TaHf4C2N3 (R-3m)

This crystal was built from TaNb4C2N3 (R-3m; itself made from NbN by substitution) by replacing Nb by Hf.

The geometry is from PBEsol (VASP, 520 eV cutoff) under symmetry constraints. Values from the machine-learned potential PET-OMAD-S follow a separate relaxation.

Computing times, on virtual CPUs of a shared server
Method | k-points | One run
PBEsol (VASP) | 12×12×12 | 2.4 min on 8 CPUs
PET-OMAD-S | n/a | under 1 s on 1 CPU
One run is the wall time to compute the 10-atom cell from scratch, at fixed geometry with those k-points, plus any analysis of its bands, orbitals and charges, which differs between methods.

The density of states is a broadened average over interpolated bands, and can be 20% or more from the value at the Fermi level itself. The formation energy's elemental references include diamond-cubic C.

Trigonal, R-3m (No. 166, hexagonal axes), with a = 3.189 Å, c = 38.921 Å
C 6c (0, 0, 0.3007)
N 6c (0, 0, 0.1005), 3b (0, 0, 1/2)
Hf 6c (0, 0, 0.1994), 6c (0, 0, 0.3989)
Ta 3a (0, 0, 0)

At 0 K, PET-OMAD-S finds no imaginary vibration in a supercell of 40 atoms.

Method | Formation energy (eV/atom) | Volume per atom (Å³) | Bulk modulus (GPa) | Density of states at E_F (states/eV per atom)
PBEsol | −1.563 | 11.42 | n/a | 0.27
PET-OMAD-S | −1.548 | 11.45 | 264 | n/a

It has no band gap in PBEsol, and the states at the Fermi level are mainly Hf d.